Orthorhombic Cd2SnGeP4 from first principles

Cd2SnGeP4 was modelled from Cd2SnGeP4 (I-4) by rearranging the Cd and Sn atoms into a pattern of space group Aem2.

PBEsol: plane-wave DFT (VASP), gave the structure
HSE06: hybrid DFT (VASP), at the PBEsol geometry
PET-OMat-S+D3(BJ): machine-learned potential, relaxed for itself

Computing times, on virtual CPUs of a shared Intel Xeon server
Method | k-points | One run
PBEsol (VASP) | 4×4×3 | not given
r2SCAN (GPAW) | 4×4×3 | 20 min on 8 CPUs
HSE06 (VASP) | 2×2×2 | not given
HSEsol (VASP) | 2×2×2 | not given
PET-OMat-S+D3(BJ) | n/a | under 1 s on 1 CPU
One run is the wall time to compute the 16-atom cell from scratch, at fixed geometry with those k-points, plus any analysis of its bands, orbitals and charges, which differs between methods.

The formation energy's elemental references include orthorhombic P.

The crystal is orthorhombic (Aem2). Its primitive cell in fractional coordinates:
a, b, c = 6.976, 6.976, 8.195 Å; α, β, γ = 90°, 90°, 71.92°
P 0.3845 0.8816 0.0261
P 0.8809 0.3779 0.5067
P 0.854 0.8838 0.2473
P 0.354 0.3838 0.7527
P 0.3809 0.8779 0.4933
P 0.8845 0.3816 0.9739
P 0.3868 0.351 0.2473
P 0.8868 0.851 0.7527
Ge 0.5011 0.9981 0.2535
Ge 0.0011 0.4981 0.7465
Cd 0.0094 0.0064 0
Cd 0.002 0.499 0.2353
Cd 0.502 0.999 0.7647
Cd 0.5094 0.5064 0
Sn 0.4933 0.4903 0.5
Sn 0.9933 0.9903 0.5

Band gap (eV): PBEsol gives 0.09, HSE06 gives 0.89
Formation energy (eV/atom): PBEsol gives −0.056, PET-OMat-S+D3(BJ) gives −0.048
Volume per atom (Å³): PBEsol gives 23.69, PET-OMat-S+D3(BJ) gives 23.80
Bulk modulus (GPa): PET-OMat-S+D3(BJ) gives 64

The PBEsol gap is so narrow that the bands may be crossed or inverted.

At 0 K, PET-OMat-S+D3(BJ) finds no imaginary vibration in a supercell of 64 atoms. In PBEsol another ordering, of space group C2, lies 27 meV/atom lower.